Monoclinic CaCd3F4Cl4 from first principles

CaCd3F4Cl4 was modelled from CdFCl (R-3m) by replacing 25% of the Cd by Ca in an ordered pattern.

The DFT code relaxed the cell in r2SCAN+D3(BJ), with the DFT code's soft PAW datasets, plane waves to 500 eV, Gaussian smearing of 0.02 eV. A copy was also relaxed with the hybrid HSE06+D3(BJ) and rVV10.

Computing times, on virtual CPUs of a shared Intel Xeon server
Method | k-points | One run
r2SCAN+D3(BJ) | 6×4×3 | 3 min on 1 CPU
rVV10 | 6×4×3 | 2.4 min on 1 CPU
LC-ωPBE | 3×2×2 | 4.1 min on 1 CPU
HSE06+D3(BJ) | 4×3×2 | 4.5 min on 1 CPU
One run is the wall time to compute the 12-atom cell from scratch, at fixed geometry with those k-points, plus any analysis of its bands, orbitals and charges, which differs between methods. Semilocal runs correct the energies, forces and stresses of HSE06+D3(BJ) for a coarse k-mesh, and a single run's time leaves them out.

HSE06+D3(BJ): In tests on layered crystals, this functional made a layer's own lattice about 1% too small, and put the layers about 3% too close. The HSE06+D3(BJ) k-mesh is coarse, which can put its gap about 0.05 eV off.

The crystal is monoclinic (Pm). Its primitive cell in POSCAR format:
CaCd3F4Cl4
1.0
-1.9318 -3.3461 0
-5.8172 3.3586 0.0011
1.9404 -1.1203 -8.8856
F Cl Ca Cd
4 4 1 3
Direct
0 0.7996 0.4103
0.5 0.3131 0.4228
0 0.1842 0.5794
0.5 0.7049 0.5842
0.5 0.1223 0.8405
0 0.5998 0.8322
0.5 0.8937 0.1709
0 0.3877 0.1694
0 0.8891 0.6655
0.5 0.3889 0.6803
0 0.1107 0.3236
0.5 0.6059 0.321

Method | Band gap (eV) | Formation energy (eV/atom) | Volume per atom (Å³) | Bulk modulus (GPa)
r2SCAN+D3(BJ) | 3.98 | −2.345 | 19.22 | n/a
HSE06+D3(BJ) | 4.92 | −2.209 | 18.98 | 31
rVV10 | 2.96 | −2.195 | 19.63 | 31

In r2SCAN+D3(BJ) the gap is direct in this ordered cell; the valence edge is mainly Cl p; the conduction edge is mainly Cd s. LC-ωPBE typically makes a semiconductor's gap 4.5 eV too wide. The hybrid LC-ωPBE in a DFT program disagrees on the band gap, giving 10.34 eV.

At 0 K, r2SCAN+D3(BJ) finds no imaginary vibration at the zone centre, though the machine-learned potential SevenNet-0+D3(BJ) finds almost no stiffness against one strain.